Relaxed structures: TbFe2Si2

One point defect at a time was put into TbFe2Si2: Tb vacancy; N interstitial. The perfect cell has 25 atoms. Its lattice was held, and the atoms relaxed.

TbFe2Si2 (I4/mmm), spin-polarized, not the ground state, relaxed in PBEsol:
{"group": "I4/mmm", "cell": {"a": 3.905, "c": 9.4}, "sites": [["Fe", "4d", 0, 0.5, 0.25], ["Si", "4e", 0, 0, 0.3671], ["Tb", "2a", 0, 0, 0]]}

A neutral Tb vacancy in TbFe2Si2 (I4/mmm), 25-atom cell, spin-polarized, not the ground state, relaxed in PBEsol:
{"group": "I4/m", "cell": {"a": 8.731, "c": 9.4}, "sites": [["Fe", "4d", 0, 0.5, 0.25], ["Fe", "16i", 0.0988, 0.1982, 0.252], ["Si", "4e", 0, 0, 0.3697], ["Si", "16i", 0.1, 0.7014, 0.1323], ["Tb", "8h", 0.0993, 0.6986, 0.5]]}

A neutral N interstitial in TbFe2Si2 (I4/mmm), 25-atom cell, spin-polarized, not the ground state, relaxed in PBEsol:
{"group": "I4/m", "cell": {"a": 8.731, "c": 9.4}, "sites": [["Fe", "4d", 0, 0.5, 0.25], ["Fe", "16i", 0.105, 0.2079, 0.2663], ["N", "2a", 0, 0, 0], ["Si", "4e", 0, 0, 0.179], ["Si", "16i", 0.1012, 0.6924, 0.3711], ["Tb", "2b", 0, 0, 0.5], ["Tb", "8h", 0.0948, 0.7179, 0]]}
